Relaxed structures: K2LiSb

In K2LiSb, a fraction x of the K atoms was replaced by Cs. Every composition used one cell of 8 atoms with 4 of these sites, and the atoms and the lattice relaxed.

K2LiSb (Cmcm), relaxed in HSE06 (VASP):
{"group": "Cmcm", "cell": {"a": 10.569, "b": 8.63, "c": 6.268}, "sites": [["K", "8g", 0.1687, 0.3653, 0.25], ["Li", "4a", 0, 0, 0], ["Sb", "4c", 0, 0.2509, 0.75]]}

K2LiSb (Cmcm), relaxed in PBEsol (VASP):
{"group": "Cmcm", "cell": {"a": 10.448, "b": 8.553, "c": 6.206}, "sites": [["K", "8g", 0.1692, 0.3652, 0.25], ["Li", "4a", 0, 0, 0], ["Sb", "4c", 0, 0.2546, 0.75]]}

CsK3Li2Sb2 (Pm), relaxed in PBEsol (VASP):
{"group": "Pm", "cell": {"a": 6.621, "b": 6.275, "c": 7.204, "beta": 102.62}, "sites": [["Cs", "1b", 0.5521, 0.5, 0.1947], ["K", "1a", 0.4569, 0, 0.8085], ["K", "1a", 0.798, 0, 0.4802], ["K", "1b", 0.202, 0.5, 0.5232], ["Li", "2c", 0.9979, 0.2495, 0.9981], ["Sb", "1a", 0.2341, 0, 0.2591], ["Sb", "1b", 0.761, 0.5, 0.7382]]}

CsK3Li2Sb2 (Pm), relaxed in r2SCAN (VASP):
{"group": "Pm", "cell": {"a": 6.629, "b": 6.338, "c": 7.363, "beta": 102.95}, "sites": [["Cs", "1b", 0.5579, 0.5, 0.1963], ["K", "1a", 0.4549, 0, 0.8081], ["K", "1a", 0.7928, 0, 0.4822], ["K", "1b", 0.2071, 0.5, 0.5209], ["Li", "2c", 0.9972, 0.2477, 0.997], ["Sb", "1a", 0.2251, 0, 0.2573], ["Sb", "1b", 0.7677, 0.5, 0.741]]}

CsKLiSb (P21/m), relaxed in r2SCAN (VASP):
{"group": "P2_1/m", "cell": {"a": 6.483, "b": 6.346, "c": 7.829, "beta": 105.46}, "sites": [["Cs", "2e", 0.4271, 0.25, 0.8084], ["K", "2e", 0.2202, 0.75, 0.5087], ["Li", "2a", 0, 0, 0], ["Sb", "2e", 0.2003, 0.25, 0.2645]]}

Cs3KLi2Sb2 (Pm), relaxed in PBEsol (VASP):
{"group": "Pm", "cell": {"a": 6.872, "b": 6.497, "c": 7.423, "beta": 104.63}, "sites": [["Cs", "1a", 0.4524, 0, 0.8074], ["Cs", "1a", 0.798, 0, 0.4804], ["Cs", "1b", 0.5435, 0.5, 0.1896], ["K", "1b", 0.2011, 0.5, 0.5162], ["Li", "2c", 0.9994, 0.2493, 0.0028], ["Sb", "1a", 0.2333, 0, 0.2535], ["Sb", "1b", 0.7729, 0.5, 0.7472]]}

Cs3KLi2Sb2 (Pm), relaxed in r2SCAN (VASP):
{"group": "Pm", "cell": {"a": 6.892, "b": 6.607, "c": 7.628, "beta": 105.14}, "sites": [["Cs", "1a", 0.4473, 0, 0.8082], ["Cs", "1a", 0.7945, 0, 0.4841], ["Cs", "1b", 0.5486, 0.5, 0.1904], ["K", "1b", 0.2086, 0.5, 0.5148], ["Li", "2c", 0.9986, 0.25, 0.0016], ["Sb", "1a", 0.2227, 0, 0.2495], ["Sb", "1b", 0.7811, 0.5, 0.7499]]}

Cs2LiSb (Cmcm), relaxed in PBEsol (VASP):
{"group": "Cmcm", "cell": {"a": 11.525, "b": 8.747, "c": 6.632}, "sites": [["Cs", "8g", 0.1672, 0.3607, 0.25], ["Li", "4a", 0, 0, 0], ["Sb", "4c", 0, 0.241, 0.75]]}
